Relaxed structures: Sr2CuO3

In Sr2CuO3, one O atom in 15 (next to 1 Cu) was replaced by H or Br. All runs used one cell of 30 atoms, in which the atoms and the lattice relaxed.

Sr2CuO3 (Immm), relaxed in N12 (VASP):
{"group": "Immm", "cell": {"a": 3.483, "b": 3.908, "c": 12.565}, "sites": [["Cu", "2a", 0, 0, 0], ["O", "2d", 0, 0.5, 0], ["O", "4i", 0, 0, 0.155], ["Sr", "4i", 0, 0, 0.353]]}

H substituting for O (next to 1 Cu) in Sr2CuO3 (Immm), 1 in 15, relaxed in r2SCAN (our DFT code):
30
Lattice="6.9917 3.9584 0 5.2445 -1.9806 -6.3166 -5.2445 1.9806 -6.3166" pbc="T T T"
O 3.49 1.957 -12.582
Sr 1.697 2.057 -10.783
Sr 5.289 2.077 -10.789
O 0.054 -0.002 -10.676
O -1.748 1.98 -8.3
O 1.767 1.959 -8.29
O 5.224 1.981 -8.289
O 8.76 1.976 -8.289
Sr 0.003 0.008 -8.159
Sr 3.496 -0.001 -8.071
Sr 3.504 3.962 -8.147
O 1.755 -0.009 -6.311
O 5.237 0.007 -6.311
Cu -5.221 1.986 -6.323
Cu -1.748 1.98 -6.297
Cu 1.724 1.974 -6.323
Cu 5.239 1.989 -6.318
Cu 8.745 1.968 -6.318
O 1.747 3.959 -6.322
O 5.249 3.981 -6.265
H -1.748 1.98 -4.565
Sr 3.496 -0.001 -4.45
Sr 3.451 3.861 -4.472
Sr 7.043 3.881 -4.467
O 1.693 1.981 -4.36
O 5.243 1.972 -4.347
O 8.741 1.986 -4.347
O -0.019 0.021 -1.973
Sr 1.745 1.971 -1.842
Sr 5.236 1.976 -1.831

H substituting for O (next to 1 Cu) in Sr2CuO3 (Immm), 1 in 15, relaxed in PBEsol (our DFT code):
30
Lattice="6.9428 3.9422 0 5.2079 -1.9726 -6.2581 -5.2079 1.9726 -6.2581" pbc="T T T"
O 3.465 1.949 -12.464
Sr 1.685 2.049 -10.684
Sr 5.251 2.069 -10.689
O 0.054 -0.002 -10.571
O -1.736 1.972 -8.222
O 1.754 1.951 -8.218
O 5.186 1.973 -8.217
O 8.7 1.968 -8.217
Sr 0.005 0.008 -8.083
Sr 3.479 3.944 -8.071
Sr 3.472 -0.001 -7.995
O 1.744 -0.008 -6.252
O 5.199 0.006 -6.252
Cu -5.184 1.977 -6.264
Cu 1.711 1.967 -6.264
Cu 5.202 1.982 -6.26
Cu 8.685 1.959 -6.26
O 1.735 3.943 -6.262
Cu -1.736 1.972 -6.239
O 5.213 3.965 -6.205
H -1.736 1.972 -4.535
Sr 3.472 -0.001 -4.408
Sr 3.427 3.845 -4.431
Sr 6.994 3.864 -4.425
O 1.682 1.974 -4.313
O 5.207 1.962 -4.301
O 8.68 1.979 -4.301
O -0.018 0.02 -1.96
Sr 1.731 1.963 -1.825
Sr 5.199 1.97 -1.813

H substituting for O (next to 1 Cu) in Sr2CuO3 (Immm), 1 in 15, relaxed in N12 (VASP):
30
Lattice="6.9377 3.9367 0 5.2046 -1.9707 -6.3007 -5.2046 1.9707 -6.3007" pbc="T T T"
O 3.462 1.953 -12.544
Sr 1.678 2.051 -10.754
Sr 5.251 2.073 -10.76
O 0.055 -0.004 -10.636
O 1.756 1.944 -8.289
O -1.735 1.97 -8.276
O 5.182 1.969 -8.287
O 8.694 1.966 -8.287
Sr 0.007 0.007 -8.139
Sr 3.478 3.937 -8.125
Sr 3.469 -0.001 -8.05
O 1.747 -0.009 -6.294
O 5.192 0.007 -6.294
Cu -1.735 1.97 -6.277
Cu 1.712 1.963 -6.312
Cu 5.197 1.978 -6.302
Cu 8.679 1.957 -6.302
O 1.734 3.938 -6.309
O 5.21 3.952 -6.243
H -1.735 1.97 -4.569
Sr 3.421 3.833 -4.459
Sr 6.994 3.854 -4.453
Sr 3.469 -0.001 -4.431
O 1.679 1.972 -4.335
O 5.201 1.957 -4.315
O 8.675 1.978 -4.315
O -0.021 0.025 -1.988
Sr 1.727 1.962 -1.838
Sr 5.194 1.969 -1.825
Cu 0.022 0.006 -0.012

H substituting for O (next to 1 Cu) in Sr2CuO3 (Immm), 1 in 15, relaxed in HSE06 (our DFT code) (doubtful: the run may have ended in a false, metastable or unconverged electronic or spin state):
30
Lattice="6.9848 3.9157 0 5.2374 -1.9557 -6.4114 -5.2374 1.9557 -6.4114" pbc="T T T"
Sr 5.258 2.012 -10.954
O 0.052 -0.006 -10.895
Sr 1.729 1.996 -10.934
O -1.745 1.957 -8.658
O 1.752 1.939 -8.367
O 5.238 1.961 -8.386
O 8.731 1.956 -8.386
Sr -0.029 0.033 -8.312
Sr 3.52 3.95 -8.291
Sr 3.492 0.001 -8.159
Cu -1.745 1.957 -6.459
O 1.691 0.008 -6.418
O 5.293 -0.006 -6.418
Cu 8.699 1.947 -6.417
Cu -5.196 1.957 -6.425
Cu 1.705 1.956 -6.425
Cu 5.269 1.971 -6.417
O 1.747 3.914 -6.423
O -1.742 3.843 -6.349
O 5.236 3.985 -6.349
Sr 3.492 0.001 -4.581
O 1.694 1.964 -4.484
Sr 3.473 3.861 -4.542
Sr 7.002 3.877 -4.522
O 5.262 1.945 -4.45
O 8.706 1.972 -4.45
H -1.745 1.957 -4.137
O -0.006 0.018 -1.955
Sr 1.776 1.925 -1.901
Sr 5.211 1.923 -1.88

Br substituting for O (next to 1 Cu) in Sr2CuO3 (Immm), 1 in 15, relaxed in r2SCAN (our DFT code):
30
Lattice="7.0887 3.9936 0 5.3237 -2.0096 -6.4497 -5.3237 2.0096 -6.4497" pbc="T T T"
Sr 1.64 2.174 -10.996
Sr 5.415 2.224 -11.027
O 0.035 0.037 -10.926
O -1.776 2.004 -8.63
Sr 0.045 -0.002 -8.357
O 1.741 2.003 -8.397
O 5.329 1.996 -8.449
O 8.854 1.987 -8.449
Sr 3.544 3.948 -8.31
Sr 3.547 -0.005 -8.001
Cu -1.776 2.004 -6.729
Cu 8.832 1.948 -6.472
Cu 5.351 2.035 -6.472
O 5.328 4.002 -6.498
O 1.725 -0.048 -6.414
O 5.37 0.037 -6.414
Cu -5.247 2.018 -6.437
Cu 1.694 1.991 -6.437
O 1.768 4.001 -6.439
Sr 3.547 -0.005 -4.559
Sr 3.444 3.769 -4.577
O 8.87 1.948 -4.464
O 1.735 1.962 -4.477
O 5.313 2.035 -4.464
Sr 7.219 3.819 -4.547
Br -1.776 2.004 -4.337
O 0.03 -0.003 -1.947
Sr 1.726 2.001 -1.908
Sr 5.316 2.045 -1.86
O 3.531 1.991 -0.048

Br substituting for O (next to 1 Cu) in Sr2CuO3 (Immm), 1 in 15, relaxed in PBEsol (our DFT code):
30
Lattice="7.0365 3.9762 0 5.2848 -2.0015 -6.3841 -5.2848 2.0015 -6.3841" pbc="T T T"
Sr 1.633 2.164 -10.883
Sr 5.373 2.214 -10.914
O 0.036 0.036 -10.808
O -1.764 1.996 -8.543
O 5.288 1.986 -8.369
O 8.791 1.979 -8.369
Sr 0.045 -0.001 -8.273
O 1.729 1.994 -8.32
Sr 3.518 3.93 -8.225
Sr 3.521 -0.005 -7.924
Cu -1.764 1.996 -6.656
Cu 8.766 1.943 -6.405
Cu -5.208 2.009 -6.372
Cu 1.681 1.983 -6.372
Cu 5.313 2.023 -6.405
O 1.755 3.984 -6.376
O 5.29 3.982 -6.425
O 1.712 -0.044 -6.348
O 5.331 0.033 -6.348
Sr 3.521 -0.005 -4.514
Sr 3.421 3.753 -4.53
Sr 7.161 3.803 -4.499
O 8.806 1.943 -4.413
O 1.722 1.954 -4.424
O 5.273 2.023 -4.413
Br -1.764 1.996 -4.304
O 0.029 -0.003 -1.936
Sr 1.712 1.992 -1.889
Sr 5.276 2.037 -1.841
O 3.504 1.985 -0.041

Br substituting for O (next to 1 Cu) in Sr2CuO3 (Immm), 1 in 15, relaxed in N12 (VASP):
30
Lattice="7.0306 3.9715 0 5.2813 -2.0006 -6.4317 -5.2813 2.0006 -6.4317" pbc="T T T"
Sr 1.625 2.167 -10.964
Sr 5.365 2.222 -10.991
O 0.025 0.043 -10.879
O -1.763 1.995 -8.608
O 1.728 1.996 -8.383
O 5.284 1.984 -8.449
O 8.784 1.975 -8.449
Sr 0.047 0.001 -8.339
Sr 3.513 3.925 -8.283
Sr 3.519 -0.006 -7.991
Cu -1.763 1.995 -6.703
Cu 8.757 1.938 -6.462
Cu 5.311 2.022 -6.462
O 5.286 3.978 -6.479
O 1.716 -0.047 -6.398
O 5.321 0.035 -6.398
Cu -5.207 2.009 -6.414
Cu 1.681 1.98 -6.414
O 1.753 3.98 -6.412
Sr 3.421 3.739 -4.559
Sr 3.519 -0.006 -4.539
Sr 7.162 3.794 -4.532
O 1.731 1.945 -4.447
O 8.794 1.938 -4.436
O 5.273 2.022 -4.436
Br -1.763 1.995 -4.336
O 0.028 -0.007 -1.951
Sr 1.709 1.988 -1.908
Sr 5.274 2.035 -1.851
O 3.5 1.982 -0.047

Br substituting for O (next to 1 Cu) in Sr2CuO3 (Immm), 1 in 15, relaxed in HSE06 (our DFT code) (doubtful: the run may have ended in a false, metastable or unconverged electronic or spin state):
30
Lattice="7.0528 4.0407 0 5.3075 -2.0524 -6.4084 -5.3075 2.0524 -6.4084" pbc="T T T"
Cu 0.067 0.03 -12.802
Sr 5.387 2.276 -10.964
Sr 1.634 2.201 -10.914
O -0.002 0.082 -10.847
O -1.774 2.04 -8.586
O 1.744 2.001 -8.351
O 5.301 2.002 -8.377
O 8.819 2.013 -8.377
Sr 0.033 0.018 -8.307
Sr 3.51 4.006 -8.228
Sr 3.534 -0.013 -7.984
Cu -1.774 2.04 -6.712
O 1.721 -0.133 -6.386
O 5.347 0.107 -6.386
O 8.832 0.082 -6.426
Cu 1.693 1.997 -6.393
Cu 5.325 2.031 -6.428
Cu 8.795 1.984 -6.428
O 5.288 3.933 -6.426
O 1.752 4.06 -6.385
Sr 3.426 3.791 -4.556
Sr 3.534 -0.013 -4.525
Sr 7.178 3.867 -4.505
O 1.762 1.945 -4.438
Br -1.774 2.04 -4.378
O 5.301 2.029 -4.446
O 8.819 1.986 -4.446
O 0.016 0.025 -1.943
Sr 1.727 2.008 -1.898
Sr 5.302 2.061 -1.819
